Ni2AgSn (Fm-3m)

Ni2AgSn was modelled from Ni2AuSn (Fm-3m; itself made from Ni2CuSn by substitution) by replacing Au by Ag.

How was it computed?
Structure relaxed by PBE in our DFT code. Relaxed separately: the machine-learned potential MACE-MPA-0, r2SCAN (our DFT code) and PBEsol (VASP).

Computing times, on virtual CPUs of a shared Intel Xeon (Granite Rapids) server
Method | k-points | One run
PBE (our DFT code) | 10×10×10 | 16 s on 1 CPU
PBEsol (VASP) | 10×10×10 | not given
r2SCAN (our DFT code) | 10×10×10 | 17 s on 1 CPU
MACE-MPA-0 | n/a | under 1 s on 1 CPU
One run is the wall time to compute the 4-atom cell from scratch, at fixed geometry with those k-points, plus any analysis of its bands, orbitals and charges, which differs between methods.

The density of states is a broadened average over interpolated bands, and can be 20% or more from the value at the Fermi level itself. The properties listed below are for a state with no moment on Ni. The Fermi velocity is from interpolated bands, which at times puts it 10 to 20% too low.

Where are the atoms?
The crystal is cubic (Fm-3m). Its primitive cell in POSCAR format:
Ni2AgSn
1.0
0 3.0966 3.0966
3.0966 0 3.0966
3.0966 3.0966 0
Ni Sn Ag
2 1 1
Direct
0.25 0.25 0.25
0.75 0.75 0.75
0.5 0.5 0.5
0 0 0

What does the calculation predict?
Property | PBE | MACE-MPA-0 | r2SCAN | PBEsol
Formation energy (eV/atom) | −0.038 | −0.045 | 0.010 | −0.104
Volume per atom (Å³) | 14.85 | 14.74 | 14.34 | 14.11
Bulk modulus (GPa) | 134 | 131 | 151 | 159
Density of states at E_F (states/eV per atom) | 0.58 | n/a | 0.53 | 0.54
Shear modulus (GPa) | 30 | 31 | 36 | 36
Highest phonon at Γ (cm⁻¹) | 193 | 166 | 204 | 208
Mean Fermi velocity (10⁵ m/s) | 6.1 | n/a | 6.7 | 6.4

It has no band gap in PBE, and the states at the Fermi level are mainly Ni d.

What is known of its stability?
At 0 K, PBE finds no imaginary vibration at the zone centre.